Computed properties of MgCdGaAl3O8 (R3m)

MgCdGaAl3O8 was modelled from Zn2GaAl3O8 (R-3m; itself made from ZnAl2O4 by substitution) by replacing 50% of the Zn by Mg in an ordered pattern, then replacing Zn by Cd.

How was it computed?
Structure relaxed by PBEsol in the program VASP. Also run on that structure: the hybrid PBE0@PBE (GPAW). Relaxed separately: the machine-learned potential MACE-MPA-0.

Computing times, on virtual CPUs of a shared server
Method | k-points | One run
PBEsol (VASP) | 7×7×7 | not given
PBE0@PBE (GPAW) | 4×4×4 | 7.4 min on 6 CPUs
MACE-MPA-0 | n/a | under 1 s on 1 CPU
One run is the wall time to compute the 14-atom cell from scratch, at fixed geometry with those k-points, plus any analysis of its bands, orbitals and charges, which differs between methods.

Where are the atoms?
The crystal is trigonal (R3m). Its primitive cell in POSCAR format:
MgCdGaAl3O8
1.0
-2.9271 -1.69 -4.8578
0 3.3799 -4.8578
2.9271 -1.69 -4.8578
O Al Mg Cd Ga
8 3 1 1 1
Direct
0.7097 0.2588 0.2588
0.73 0.73 0.73
0.7364 0.7364 0.3075
0.7364 0.3075 0.7364
0.2588 0.2588 0.7097
0.2588 0.7097 0.2588
0.3075 0.7364 0.7364
0.264 0.264 0.264
0.4997 0.4997 0.0011
0.4997 0.0011 0.4997
0.0011 0.4997 0.4997
0.1254 0.1254 0.1254
0.8725 0.8725 0.8725
0.4999 0.4999 0.4999

What is known of its stability?
At 0 K, MACE-MPA-0 finds no imaginary vibration at the zone centre.

What does the calculation predict?
Property | Method and value
Band gap (eV) | PBEsol gives 3.12, PBE0@PBE gives 5.54
Formation energy (eV/atom) | PBEsol gives −2.594, MACE-MPA-0 gives −2.629
Volume per atom (Å³) | PBEsol gives 10.30, MACE-MPA-0 gives 10.55
Bulk modulus (GPa) | MACE-MPA-0 gives 169

In PBEsol the gap is direct; the valence edge is mainly O p.